Relaxed structures from a DFT study of Sb on Mo's site in MoS2 (R3m)

They can include metastable forms and reference structures, such as a clean host or a free molecule. Learned potentials proposed many of the starting structures, and made any amorphous part.

A periodic cell (Mo15S32Sb, charge +1, atomic moments summing to 1.7 μB), relaxed in r2SCAN+rVV10:
48
Lattice="6.3508 -3.6667 -6.1949 0 7.3333 -6.1949 6.3508 3.6667 6.1949" pbc="T T T"
S 6.354 -1.632 -7.777
S 4.763 0.983 -7.773
S 7.945 0.984 -7.774
S 3.215 3.639 -7.775
S 6.353 3.682 -7.752
S 1.688 6.325 -7.761
S 11.02 6.325 -7.762
Sb 6.354 -3.638 -6.203
Mo 4.736 -0.791 -6.199
Mo 7.973 -0.791 -6.199
Mo 3.194 1.846 -6.196
Mo 9.516 1.846 -6.196
Mo 6.355 1.858 -6.197
Mo 4.771 4.585 -6.197
Mo 7.938 4.585 -6.197
Mo 3.277 7.297 -6.198
Mo 6.355 7.328 -6.196
Mo 9.432 7.297 -6.199
S 6.355 -1.631 -4.625
S 4.763 0.982 -4.618
S 7.947 0.982 -4.618
S 3.214 3.64 -4.618
S 9.495 3.64 -4.618
S 6.354 3.683 -4.64
S 1.687 6.326 -4.64
S 11.022 6.325 -4.64
S 4.802 6.406 -4.618
S 7.908 6.406 -4.618
S 4.802 -0.926 -1.579
S 7.906 -0.926 -1.579
S 6.353 1.837 -1.559
S 4.763 4.574 -1.554
S 7.944 4.575 -1.554
S 3.142 7.306 -1.58
S 3.169 1.833 -1.542
S 9.538 1.833 -1.542
S 6.354 7.303 -1.549
Mo 4.773 2.746 -0.001
Mo 7.937 2.746 -0.001
Mo 6.355 5.484 0
Mo 4.714 8.153 -0.006
Mo 7.995 8.154 -0.005
S 3.168 1.832 1.537
S 9.54 1.832 1.536
S 6.354 7.309 1.539
S 6.355 1.835 1.559
S 4.763 4.574 1.556
S 7.946 4.573 1.556

A periodic cell (Mo15S32Sb, charge -1), relaxed in r2SCAN+rVV10:
48
Lattice="6.3508 -3.6667 -6.1949 0 7.3333 -6.1949 6.3508 3.6667 6.1949" pbc="T T T"
S 6.348 -1.69 -7.763
S 9.481 3.623 -7.771
S 6.349 3.654 -7.757
S 1.704 6.314 -7.754
S 10.996 6.316 -7.754
S 4.798 6.392 -7.765
S 7.9 6.391 -7.765
Mo 4.723 -0.837 -6.196
Mo 7.977 -0.838 -6.195
Mo 3.202 1.828 -6.195
Mo 6.35 1.83 -6.198
Mo 9.498 1.828 -6.195
Mo 1.654 4.48 -6.196
Mo 11.046 4.481 -6.197
Mo 4.777 4.562 -6.197
Mo 7.923 4.562 -6.197
Mo 3.27 7.302 -6.193
Mo 6.35 7.297 -6.194
Mo 9.43 7.302 -6.195
S 6.348 -1.69 -4.635
S 4.765 0.947 -4.617
S 7.934 0.947 -4.617
S 3.22 3.623 -4.619
S 9.479 3.623 -4.62
S 6.35 3.655 -4.638
S 1.702 6.316 -4.639
S 10.997 6.317 -4.642
S 4.8 6.389 -4.624
S 7.901 6.388 -4.624
S 1.586 4.613 -1.578
S 11.112 4.614 -1.578
S 9.568 7.289 -1.575
S 3.181 1.818 -1.538
S 6.348 1.819 -1.544
S 9.517 1.818 -1.539
S 4.757 4.567 -1.546
S 7.94 4.568 -1.547
S 6.349 7.307 -1.538
Sb 0.003 0 -0.006
Mo 4.761 2.735 0.005
Mo 7.938 2.735 0.004
Mo 6.35 5.476 0.004
S 3.177 1.816 1.543
S 9.521 1.815 1.541
S 6.349 7.311 1.536
S 6.35 1.816 1.553
S 4.755 4.568 1.557
S 7.944 4.568 1.556

A periodic cell (Mo15S32Sb, charge -3), relaxed in r2SCAN+rVV10:
48
Lattice="6.3508 -3.6667 -6.1949 0 7.3333 -6.1949 6.3508 3.6667 6.1949" pbc="T T T"
S 6.365 -1.652 -7.817
S 4.786 0.96 -7.767
S 7.944 0.961 -7.767
S 3.223 3.664 -7.76
S 6.365 3.683 -7.774
S 9.507 3.666 -7.76
S 1.768 6.332 -7.83
S 10.963 6.333 -7.83
Mo 4.755 -0.833 -6.196
Mo 7.975 -0.833 -6.196
Mo 3.217 1.855 -6.202
Mo 6.366 1.867 -6.202
Mo 9.515 1.855 -6.202
Mo 1.656 4.536 -6.195
Mo 11.075 4.536 -6.194
Mo 4.802 4.582 -6.198
Mo 7.931 4.582 -6.198
Sb 0.015 7.298 -6.176
Mo 3.271 7.322 -6.192
Mo 6.367 7.324 -6.197
Mo 9.461 7.322 -6.192
S 6.365 -1.625 -4.561
S 4.785 0.966 -4.631
S 7.946 0.967 -4.632
S 3.228 3.655 -4.634
S 6.366 3.679 -4.627
S 9.504 3.656 -4.633
S 4.815 6.413 -4.63
S 7.917 6.413 -4.629
S 1.786 6.318 -4.538
S 10.946 6.319 -4.538
S 4.808 -0.918 -1.563
S 7.924 -0.918 -1.563
S 4.773 4.594 -1.555
S 7.957 4.595 -1.555
S 3.181 1.835 -1.539
S 6.364 1.84 -1.55
S 9.548 1.835 -1.539
S 6.364 7.354 -1.54
Mo 4.774 2.76 -0.003
Mo 7.957 2.76 -0.003
Mo 6.366 5.506 -0.003
S 3.18 1.837 1.532
S 6.365 1.842 1.547
S 9.55 1.837 1.532
S 4.771 4.595 1.548
S 7.959 4.595 1.548
S 6.365 7.352 1.534

A periodic cell (Mo15S32Sb, charge -2, atomic moments summing to 0.7 μB), relaxed in r2SCAN+rVV10:
48
Lattice="6.3508 -3.6667 -6.1949 0 7.3333 -6.1949 6.3508 3.6667 6.1949" pbc="T T T"
S 6.349 -1.68 -7.793
S 4.765 0.942 -7.769
S 7.933 0.942 -7.769
S 3.212 3.63 -7.765
S 9.486 3.631 -7.765
S 6.349 3.656 -7.763
S 1.729 6.311 -7.793
S 10.969 6.31 -7.793
S 4.796 6.39 -7.761
S 7.903 6.39 -7.76
Mo 4.731 -0.847 -6.196
Mo 7.969 -0.847 -6.196
Mo 3.201 1.828 -6.197
Mo 6.35 1.836 -6.198
Mo 9.499 1.829 -6.197
Mo 1.647 4.495 -6.196
Mo 11.052 4.495 -6.195
Mo 4.78 4.559 -6.196
Mo 7.92 4.559 -6.196
Mo 3.263 7.299 -6.193
Mo 6.351 7.298 -6.194
Mo 9.437 7.299 -6.194
S 6.35 -1.67 -4.598
S 4.766 0.944 -4.623
S 7.933 0.944 -4.624
S 3.214 3.626 -4.625
S 9.484 3.626 -4.625
S 6.35 3.654 -4.632
S 1.735 6.306 -4.591
S 10.965 6.306 -4.591
S 4.799 6.388 -4.626
S 7.901 6.388 -4.625
S 3.173 1.814 -1.538
S 6.349 1.817 -1.546
S 9.524 1.814 -1.539
S 4.758 4.568 -1.549
S 7.94 4.569 -1.55
S 6.349 7.317 -1.539
Mo 4.76 2.735 0.002
Mo 7.94 2.735 0.001
Mo 6.35 5.478 0.002
Sb 6.35 10.976 0.002
S 3.17 1.813 1.537
S 9.528 1.813 1.537
S 6.349 7.32 1.535
S 6.35 1.816 1.551
S 4.756 4.569 1.554
S 7.944 4.569 1.554

A periodic cell (Mo15S32Sb, atomic moments summing to 0.9 μB), relaxed in r2SCAN+rVV10:
48
Lattice="6.3508 -3.6667 -6.1949 0 7.3333 -6.1949 6.3508 3.6667 6.1949" pbc="T T T"
S 6.353 -1.64 -7.779
S 4.765 0.975 -7.779
S 7.942 0.97 -7.778
S 3.225 3.635 -7.785
S 6.351 3.681 -7.76
S 1.684 6.317 -7.765
S 11.017 6.313 -7.766
Sb 6.36 -3.621 -6.214
Mo 4.736 -0.809 -6.206
Mo 7.981 -0.817 -6.204
Mo 3.202 1.845 -6.204
Mo 9.504 1.844 -6.202
Mo 6.354 1.855 -6.204
Mo 1.67 4.49 -6.207
Mo 11.034 4.487 -6.208
Mo 4.769 4.584 -6.205
Mo 7.936 4.584 -6.205
Mo 6.355 7.314 -6.204
Mo 9.429 7.316 -6.208
S 1.681 6.318 -4.651
S 11.017 6.315 -4.654
S 6.352 -1.643 -4.638
S 4.766 0.974 -4.627
S 7.941 0.97 -4.626
S 3.225 3.635 -4.623
S 9.479 3.634 -4.622
S 6.352 3.682 -4.648
S 4.791 6.411 -4.632
S 7.91 6.408 -4.627
S 4.791 -0.921 -1.579
S 7.907 -0.926 -1.585
S 3.182 1.835 -1.556
S 6.353 1.836 -1.553
S 9.532 1.831 -1.554
S 4.761 4.584 -1.556
S 7.944 4.583 -1.557
S 3.126 7.299 -1.59
S 6.352 7.321 -1.545
Mo 3.266 -0.002 -0.01
Mo 7.948 2.749 -0.008
Mo 4.762 2.752 -0.006
Mo 6.354 5.492 -0.006
S 3.18 1.833 1.539
S 6.356 1.833 1.539
S 9.534 1.828 1.533
S 4.76 4.583 1.547
S 7.948 4.581 1.546
S 6.352 7.329 1.521

A periodic cell (Mo31S64Sb, charge -1), relaxed in r2SCAN+rVV10:
96
Lattice="-12.7017 0 0 -6.3508 -11 0 -6.3508 -3.6667 12.3898" pbc="T T T"
Sb -6.345 -10.985 0.002
Mo -14.287 -8.25 0.003
Mo -11.118 -8.248 0.003
Mo -7.982 -8.155 0.002
Mo -4.722 -8.159 0.002
Mo -12.701 -5.507 0.003
Mo -9.504 -5.488 0.001
Mo -6.35 -5.487 0
Mo -3.196 -5.49 0
Mo -11.052 -2.836 0.001
Mo -7.925 -2.757 0
Mo -4.776 -2.758 0
Mo -1.648 -2.833 0.001
Mo -9.429 -0.012 0.001
Mo -6.352 -0.023 0
Mo -3.273 -0.012 0.001
S -15.872 -9.166 1.543
S -9.534 -9.166 1.542
S -12.703 -3.676 1.541
S -12.702 -9.17 1.553
S -6.356 -9.028 1.562
S -14.292 -6.417 1.553
S -11.11 -6.416 1.555
S -7.942 -6.372 1.576
S -4.756 -6.377 1.573
S -9.487 -3.693 1.575
S -6.35 -3.667 1.559
S -3.209 -3.695 1.572
S -11.002 -0.992 1.557
S -1.695 -0.984 1.555
S -7.901 -0.932 1.573
S -4.802 -0.932 1.572
S -19.052 -11.001 4.637
S -15.877 -11.002 4.637
S -12.701 -11.001 4.638
S -9.525 -11.002 4.637
S -17.465 -8.25 4.637
S -14.29 -8.251 4.635
S -11.112 -8.251 4.635
S -7.938 -8.25 4.638
S -15.877 -5.501 4.638
S -12.701 -5.5 4.636
S -9.525 -5.501 4.64
S -6.35 -5.5 4.641
S -14.29 -2.75 4.638
S -11.112 -2.751 4.639
S -7.938 -2.751 4.641
S -4.763 -2.751 4.641
Mo -17.465 -10.084 6.191
Mo -14.29 -10.084 6.19
Mo -11.114 -10.084 6.191
Mo -7.939 -10.084 6.192
Mo -15.877 -7.334 6.191
Mo -12.701 -7.334 6.188
Mo -9.527 -7.334 6.193
Mo -6.351 -7.334 6.193
Mo -14.29 -4.584 6.191
Mo -11.114 -4.584 6.192
Mo -7.939 -4.584 6.195
Mo -4.763 -4.584 6.194
Mo -12.702 -1.834 6.192
Mo -9.526 -1.834 6.194
Mo -6.351 -1.834 6.194
Mo -3.176 -1.834 6.193
S -19.052 -11.001 7.747
S -15.877 -11 7.748
S -12.701 -11 7.747
S -9.526 -11 7.748
S -17.464 -8.251 7.748
S -14.288 -8.251 7.743
S -11.115 -8.251 7.745
S -7.939 -8.251 7.749
S -15.876 -5.501 7.748
S -12.702 -5.503 7.744
S -9.526 -5.501 7.749
S -14.289 -2.751 7.748
S -11.114 -2.751 7.749
S -6.351 -5.502 7.751
S -7.939 -2.751 7.751
S -4.763 -2.751 7.751
S -19.053 -12.835 10.842
S -12.707 -12.697 10.832
S -20.641 -10.085 10.842
S -17.462 -10.084 10.841
S -14.293 -10.04 10.817
S -11.106 -10.045 10.819
S -15.838 -7.36 10.816
S -9.558 -7.361 10.82
S -12.7 -7.334 10.832
S -17.355 -4.658 10.836
S -14.252 -4.598 10.819
S -11.151 -4.598 10.82
S -8.044 -4.649 10.839
S -22.22 -12.831 10.851
S -15.887 -12.831 10.852
S -19.053 -7.346 10.852

A periodic cell (Mo31S64Sb, charge -3), relaxed in r2SCAN+rVV10:
96
Lattice="-12.7017 0 0 -6.3508 -11 0 -6.3508 -3.6667 12.3898" pbc="T T T"
Mo -14.287 -8.246 0.007
Mo -11.117 -8.247 0.007
Mo -7.965 -8.166 0.01
Mo -4.736 -8.165 0.01
Mo -12.702 -5.5 0.007
Mo -9.507 -5.487 0.005
Mo -6.35 -5.474 0.005
Mo -3.195 -5.487 0.006
Mo -11.055 -2.812 0.01
Mo -7.918 -2.759 0.004
Mo -4.783 -2.759 0.005
Mo -1.646 -2.813 0.01
Sb -12.708 -0.012 0.022
Mo -9.44 -0.015 0.01
Mo -6.351 -0.021 0.005
Mo -3.262 -0.014 0.01
S -15.882 -9.167 1.546
S -9.522 -9.166 1.546
S -12.701 -3.659 1.546
S -12.702 -9.169 1.557
S -6.351 -8.975 1.638
S -14.293 -6.412 1.557
S -11.111 -6.412 1.557
S -7.939 -6.373 1.573
S -4.762 -6.373 1.575
S -9.49 -3.686 1.573
S -6.35 -3.664 1.575
S -3.211 -3.686 1.573
S -10.945 -1.01 1.642
S -1.759 -1.012 1.645
S -7.901 -0.935 1.574
S -4.8 -0.934 1.574
S -19.052 -10.999 4.628
S -15.876 -10.999 4.638
S -12.702 -10.999 4.636
S -9.527 -10.999 4.637
S -17.465 -8.247 4.638
S -14.291 -8.249 4.632
S -11.113 -8.249 4.632
S -7.939 -8.247 4.637
S -15.878 -5.498 4.636
S -12.702 -5.498 4.633
S -9.526 -5.498 4.635
S -6.351 -5.498 4.64
S -14.29 -2.749 4.638
S -11.114 -2.749 4.638
S -7.938 -2.749 4.64
S -4.764 -2.749 4.64
Mo -19.052 -12.829 6.19
Mo -12.701 -12.831 6.195
Mo -20.637 -10.084 6.19
Mo -17.468 -10.084 6.19
Mo -14.287 -10.08 6.19
Mo -11.116 -10.081 6.189
Mo -15.876 -7.331 6.19
Mo -12.702 -7.333 6.186
Mo -9.528 -7.33 6.189
Mo -6.351 -7.331 6.192
Mo -14.29 -4.583 6.19
Mo -11.114 -4.585 6.19
Mo -7.939 -4.582 6.195
Mo -4.762 -4.582 6.195
Mo -9.527 -1.832 6.192
Mo -3.175 -1.832 6.192
S -19.053 -10.999 7.748
S -15.877 -10.997 7.746
S -12.702 -10.996 7.745
S -9.527 -10.997 7.746
S -17.464 -8.248 7.746
S -14.287 -8.247 7.745
S -11.116 -8.248 7.745
S -7.94 -8.249 7.745
S -15.874 -5.5 7.745
S -12.702 -5.501 7.745
S -9.529 -5.5 7.745
S -11.115 -2.75 7.746
S -14.289 -2.749 7.746
S -6.351 -5.498 7.753
S -7.938 -2.749 7.753
S -4.764 -2.749 7.753
S -19.053 -12.834 10.846
S -12.701 -12.657 10.782
S -20.644 -10.08 10.846
S -17.462 -10.079 10.846
S -14.29 -10.044 10.83
S -11.113 -10.044 10.829
S -15.845 -7.35 10.829
S -9.557 -7.351 10.829
S -12.701 -7.331 10.824
S -17.309 -4.669 10.777
S -8.096 -4.67 10.774
S -14.256 -4.599 10.828
S -11.147 -4.598 10.829
S -22.235 -12.834 10.863
S -15.871 -12.833 10.862
S -19.052 -7.324 10.862

A periodic cell (Mo31S64Sb, charge -2, atomic moments summing to 0.7 μB), relaxed in r2SCAN+rVV10:
96
Lattice="-12.7017 0 0 -6.3508 -11 0 -6.3508 -3.6667 12.3898" pbc="T T T"
Sb -19.055 -11.001 0.011
Mo -14.289 -8.248 0.005
Mo -11.117 -8.247 0.004
Mo -7.971 -8.162 0.005
Mo -4.733 -8.162 0.006
Mo -12.702 -5.502 0.004
Mo -9.506 -5.486 0.002
Mo -6.35 -5.48 0.002
Mo -3.193 -5.489 0.002
Mo -11.056 -2.82 0.004
Mo -7.921 -2.757 0.002
Mo -4.78 -2.758 0.002
Mo -1.647 -2.819 0.005
Mo -9.437 -0.016 0.004
Mo -6.352 -0.018 0.002
Mo -3.266 -0.015 0.005
S -15.879 -9.167 1.543
S -9.527 -9.167 1.543
S -12.703 -3.666 1.543
S -12.703 -9.168 1.555
S -6.354 -9.001 1.606
S -14.292 -6.415 1.555
S -11.111 -6.414 1.555
S -7.941 -6.373 1.573
S -4.757 -6.376 1.572
S -9.49 -3.688 1.573
S -6.35 -3.666 1.566
S -3.207 -3.691 1.571
S -10.971 -1.001 1.605
S -1.731 -0.997 1.607
S -7.901 -0.931 1.572
S -4.802 -0.931 1.571
S -19.052 -10.999 4.634
S -15.877 -11 4.637
S -12.701 -10.999 4.636
S -9.526 -11 4.636
S -17.465 -8.248 4.636
S -14.29 -8.25 4.633
S -11.113 -8.25 4.633
S -7.938 -8.248 4.636
S -15.877 -5.499 4.635
S -12.701 -5.498 4.633
S -9.526 -5.499 4.636
S -6.351 -5.499 4.64
S -14.29 -2.749 4.637
S -11.113 -2.749 4.637
S -7.939 -2.749 4.64
S -4.763 -2.749 4.64
Mo -17.465 -10.082 6.191
Mo -14.29 -10.082 6.19
Mo -11.114 -10.082 6.19
Mo -7.939 -10.082 6.191
Mo -15.877 -7.331 6.19
Mo -12.702 -7.332 6.187
Mo -9.527 -7.333 6.19
Mo -6.351 -7.332 6.192
Mo -14.29 -4.583 6.19
Mo -11.115 -4.582 6.19
Mo -7.94 -4.582 6.194
Mo -4.763 -4.583 6.194
Mo -12.702 -1.833 6.191
Mo -9.526 -1.833 6.193
Mo -6.352 -1.832 6.193
Mo -3.176 -1.833 6.192
S -19.052 -10.999 7.747
S -15.877 -10.998 7.748
S -12.702 -10.997 7.745
S -9.527 -10.999 7.748
S -17.464 -8.249 7.748
S -14.288 -8.248 7.744
S -11.116 -8.248 7.745
S -7.939 -8.249 7.748
S -15.875 -5.5 7.747
S -12.702 -5.501 7.744
S -9.529 -5.501 7.747
S -14.289 -2.75 7.748
S -11.114 -2.75 7.749
S -6.351 -5.5 7.752
S -7.938 -2.749 7.752
S -4.764 -2.749 7.752
S -19.053 -12.833 10.844
S -12.705 -12.675 10.8
S -20.641 -10.082 10.843
S -17.462 -10.081 10.843
S -14.291 -10.042 10.823
S -11.108 -10.046 10.824
S -15.843 -7.353 10.823
S -9.555 -7.356 10.825
S -12.7 -7.332 10.828
S -17.331 -4.663 10.799
S -8.073 -4.66 10.799
S -14.254 -4.596 10.824
S -11.149 -4.596 10.825
S -22.229 -12.833 10.857
S -15.878 -12.833 10.857
S -19.054 -7.333 10.857

A periodic cell (Mo31S64Sb, atomic moments summing to 0.9 μB), relaxed in r2SCAN+rVV10:
96
Lattice="-12.7017 0 0 -6.3508 -11 0 -6.3508 -3.6667 12.3898" pbc="T T T"
Sb -6.339 -10.967 0.003
Mo -14.292 -8.25 0
Mo -11.113 -8.25 0
Mo -7.984 -8.15 -0.001
Mo -4.721 -8.152 0
Mo -12.703 -5.501 0
Mo -3.193 -5.491 -0.001
Mo -1.651 -2.836 -0.001
Mo -9.428 -0.009 -0.001
Mo -6.352 -0.016 -0.001
Mo -3.276 -0.01 -0.001
S -15.875 -9.166 1.544
S -9.532 -9.166 1.543
S -12.703 -3.675 1.541
S -12.703 -9.167 1.551
S -6.358 -9.01 1.571
S -14.292 -6.417 1.552
S -11.113 -6.416 1.551
S -7.944 -6.368 1.573
S -4.758 -6.372 1.574
S -9.489 -3.694 1.572
S -6.351 -3.662 1.555
S -3.212 -3.694 1.574
S -11.008 -0.998 1.561
S -1.689 -0.988 1.555
S -7.904 -0.93 1.573
S -4.8 -0.931 1.573
S -19.053 -10.998 4.64
S -15.878 -11 4.64
S -12.702 -10.999 4.639
S -9.527 -11 4.64
S -17.466 -8.248 4.64
S -14.291 -8.25 4.636
S -11.113 -8.249 4.637
S -7.939 -8.248 4.64
S -15.878 -5.499 4.64
S -12.702 -5.497 4.637
S -9.527 -5.499 4.64
S -6.352 -5.499 4.642
S -14.291 -2.748 4.64
S -11.114 -2.749 4.64
S -7.939 -2.749 4.642
S -4.764 -2.749 4.642
Mo -12.702 -12.832 6.195
Mo -17.465 -10.082 6.194
Mo -14.29 -10.082 6.192
Mo -11.115 -10.082 6.192
Mo -7.939 -10.082 6.194
Mo -15.877 -7.332 6.192
Mo -12.702 -7.332 6.189
Mo -9.527 -7.332 6.193
Mo -6.352 -7.333 6.194
Mo -14.29 -4.582 6.193
Mo -11.115 -4.582 6.193
Mo -7.94 -4.583 6.195
Mo -4.763 -4.583 6.195
Mo -12.702 -1.832 6.194
Mo -9.527 -1.832 6.195
Mo -3.176 -1.832 6.195
S -19.053 -10.999 7.748
S -15.877 -10.998 7.749
S -12.703 -10.998 7.747
S -9.528 -10.998 7.749
S -17.465 -8.248 7.749
S -14.289 -8.248 7.744
S -11.116 -8.248 7.744
S -7.94 -8.249 7.749
S -15.877 -5.499 7.747
S -12.703 -5.5 7.745
S -9.528 -5.499 7.748
S -6.352 -5.5 7.749
S -14.29 -2.749 7.749
S -11.115 -2.749 7.749
S -7.94 -2.749 7.75
S -4.764 -2.749 7.751
S -22.224 -12.831 10.845
S -19.054 -12.832 10.84
S -15.884 -12.832 10.845
S -12.708 -12.681 10.821
S -20.642 -10.084 10.839
S -17.465 -10.084 10.839
S -14.294 -10.036 10.815
S -11.108 -10.04 10.815
S -15.84 -7.36 10.815
S -9.562 -7.36 10.814
S -19.055 -7.343 10.847
S -12.701 -7.329 10.832
S -17.362 -4.662 10.83
S -8.037 -4.653 10.836
S -14.256 -4.596 10.816
S -11.15 -4.597 10.815
Mo -15.859 -9.157 12.388
Mo -12.7 -9.154 12.388
Mo -17.404 -6.505 12.388
Mo -14.282 -6.418 12.388
Mo -11.12 -6.419 12.388

A periodic cell (Mo15S32Sb, charge +1, net moment 2 μB), relaxed in HSE06:
48
Lattice="6.3508 -3.6667 -6.1949 0 7.3333 -6.1949 6.3508 3.6667 6.1949" pbc="T T T"
S 4.762 0.987 -7.758
S 7.946 0.987 -7.758
S 3.214 3.638 -7.756
S 9.494 3.639 -7.757
S 4.806 6.404 -7.758
S 7.902 6.404 -7.758
S 6.354 -1.633 -7.748
S 6.354 3.681 -7.732
S 1.691 6.326 -7.735
S 11.018 6.327 -7.736
Mo 4.73 -0.783 -6.199
Mo 7.979 -0.784 -6.199
Mo 3.193 1.845 -6.196
Mo 9.516 1.845 -6.197
Mo 6.355 1.856 -6.197
Mo 4.77 4.586 -6.197
Mo 7.939 4.586 -6.197
Mo 3.29 7.299 -6.198
Mo 9.418 7.299 -6.199
S 6.354 -1.633 -4.653
S 6.355 3.682 -4.661
S 1.688 6.328 -4.665
S 11.02 6.327 -4.666
S 4.763 0.986 -4.635
S 7.946 0.986 -4.635
S 3.214 3.64 -4.637
S 9.496 3.64 -4.638
S 4.806 6.403 -4.635
S 7.904 6.403 -4.635
S 3.172 1.837 -1.522
S 6.354 1.837 -1.541
S 9.535 1.838 -1.522
S 4.764 4.574 -1.535
S 7.944 4.574 -1.535
S 6.354 7.296 -1.531
Sb 0.004 0.015 -0.009
Mo 6.354 -0.002 -0.001
Mo 4.775 2.747 -0.001
Mo 7.934 2.747 -0.001
Mo 6.354 5.481 0
Mo 4.72 8.146 -0.005
Mo 7.989 8.146 -0.004
S 3.171 1.837 1.518
S 6.355 1.835 1.54
S 9.537 1.836 1.517
S 4.763 4.574 1.536
S 7.946 4.574 1.536
S 6.354 7.301 1.524

A periodic cell (Mo15S32Sb, net moment 1 μB), relaxed in HSE06:
48
Lattice="6.3508 -3.6667 -6.1949 0 7.3333 -6.1949 6.3508 3.6667 6.1949" pbc="T T T"
S 6.352 -1.648 -7.753
S 4.766 0.987 -7.765
S 7.945 0.963 -7.764
S 3.216 3.642 -7.764
S 9.478 3.633 -7.765
S 7.891 6.397 -7.774
S 6.349 3.679 -7.739
S 1.675 6.332 -7.745
S 11.005 6.316 -7.736
Mo 4.747 -0.782 -6.206
Mo 3.2 1.85 -6.204
Mo 9.501 1.845 -6.204
Mo 6.355 1.851 -6.205
Mo 1.648 4.493 -6.206
Mo 4.765 4.587 -6.205
Mo 7.932 4.587 -6.204
Mo 6.36 7.316 -6.203
Mo 9.397 7.283 -6.206
S 6.351 -1.649 -4.663
S 6.349 3.68 -4.67
S 1.671 6.334 -4.671
S 11.004 6.316 -4.679
S 4.786 6.417 -4.659
S 4.767 0.987 -4.643
S 7.944 0.963 -4.644
S 3.217 3.643 -4.645
S 9.48 3.634 -4.643
S 7.892 6.397 -4.633
S 4.787 -0.915 -1.554
S 3.204 1.847 -1.543
S 6.36 1.833 -1.537
S 9.544 1.829 -1.524
S 4.763 4.585 -1.537
S 7.949 4.577 -1.538
S 6.349 7.308 -1.533
Sb 0.025 0.027 -0.016
Mo 3.255 0.022 -0.01
Mo 7.946 2.748 -0.008
Mo 1.658 2.839 -0.01
Mo 4.774 2.754 -0.007
Mo 6.359 5.488 -0.007
Mo 4.699 8.141 -0.012
S 3.201 1.846 1.525
S 6.361 1.832 1.523
S 9.546 1.828 1.504
S 4.761 4.585 1.525
S 7.951 4.578 1.526
S 6.349 7.313 1.511

A periodic cell (Mo15S32Sb, charge -1), relaxed in HSE06:
48
Lattice="6.3508 -3.6667 -6.1949 0 7.3333 -6.1949 6.3508 3.6667 6.1949" pbc="T T T"
S 4.761 0.949 -7.756
S 7.937 0.949 -7.755
S 3.219 3.622 -7.754
S 9.479 3.622 -7.754
S 6.349 -1.693 -7.732
S 6.349 3.654 -7.736
S 1.704 6.316 -7.724
S 10.996 6.317 -7.725
S 4.801 6.389 -7.746
S 7.898 6.389 -7.747
Mo 3.201 1.829 -6.195
Mo 6.35 1.828 -6.197
Mo 9.498 1.829 -6.195
Mo 4.774 4.562 -6.197
Mo 7.926 4.562 -6.197
Mo 3.279 7.31 -6.194
Mo 6.35 7.295 -6.194
Mo 9.42 7.31 -6.195
S 6.349 -1.694 -4.664
S 6.35 3.654 -4.658
S 1.702 6.317 -4.669
S 10.998 6.318 -4.67
S 4.764 0.949 -4.635
S 7.935 0.95 -4.635
S 3.222 3.622 -4.636
S 9.478 3.623 -4.637
S 4.801 6.387 -4.642
S 7.899 6.387 -4.642
S 3.187 1.822 -1.52
S 6.349 1.815 -1.525
S 9.511 1.822 -1.521
S 4.756 4.568 -1.528
S 7.942 4.569 -1.528
S 6.349 7.3 -1.52
Mo 4.765 2.738 0.004
Mo 7.933 2.738 0.004
Mo 1.638 2.834 0
Mo 11.061 2.834 -0.001
Mo 6.349 5.473 0.004
Mo 4.697 8.136 -0.002
Mo 8.003 8.135 -0.001
Sb 6.352 10.995 -0.006
S 3.183 1.82 1.524
S 6.35 1.813 1.533
S 9.515 1.82 1.522
S 4.754 4.569 1.537
S 7.945 4.569 1.536
S 6.349 7.305 1.519

A periodic cell (Mo15S32Sb, charge -2, net moment 1 μB), relaxed in HSE06:
48
Lattice="6.3508 -3.6667 -6.1949 0 7.3333 -6.1949 6.3508 3.6667 6.1949" pbc="T T T"
S 6.349 -1.675 -7.767
S 4.764 0.945 -7.751
S 7.934 0.946 -7.751
S 1.736 6.308 -7.766
S 10.963 6.308 -7.766
S 3.216 3.628 -7.749
S 9.483 3.629 -7.748
S 6.349 3.655 -7.744
S 4.799 6.388 -7.743
S 7.9 6.388 -7.743
Mo 4.72 -0.842 -6.196
Mo 7.979 -0.842 -6.196
Mo 3.199 1.829 -6.197
Mo 6.35 1.836 -6.199
Mo 9.5 1.829 -6.197
Mo 1.648 4.483 -6.195
Mo 11.052 4.483 -6.195
Mo 4.779 4.559 -6.196
Mo 7.92 4.56 -6.196
Mo 3.273 7.306 -6.193
Mo 6.35 7.297 -6.194
Mo 9.426 7.306 -6.194
S 6.35 3.654 -4.652
S 6.35 -1.666 -4.623
S 4.766 0.947 -4.642
S 7.933 0.948 -4.642
S 3.218 3.625 -4.642
S 9.481 3.626 -4.642
S 1.741 6.304 -4.618
S 10.959 6.304 -4.618
S 4.801 6.386 -4.645
S 7.899 6.386 -4.644
S 3.178 1.817 -1.519
S 6.349 1.814 -1.526
S 9.52 1.817 -1.52
S 4.757 4.569 -1.53
S 7.941 4.569 -1.53
S 6.349 7.312 -1.519
Mo 4.763 2.737 0.002
Mo 7.935 2.737 0.002
Mo 6.35 5.475 0.002
Sb 6.351 10.973 0.002
S 3.175 1.817 1.519
S 6.35 1.814 1.531
S 9.524 1.817 1.518
S 4.755 4.569 1.534
S 7.944 4.569 1.534
S 6.349 7.315 1.517
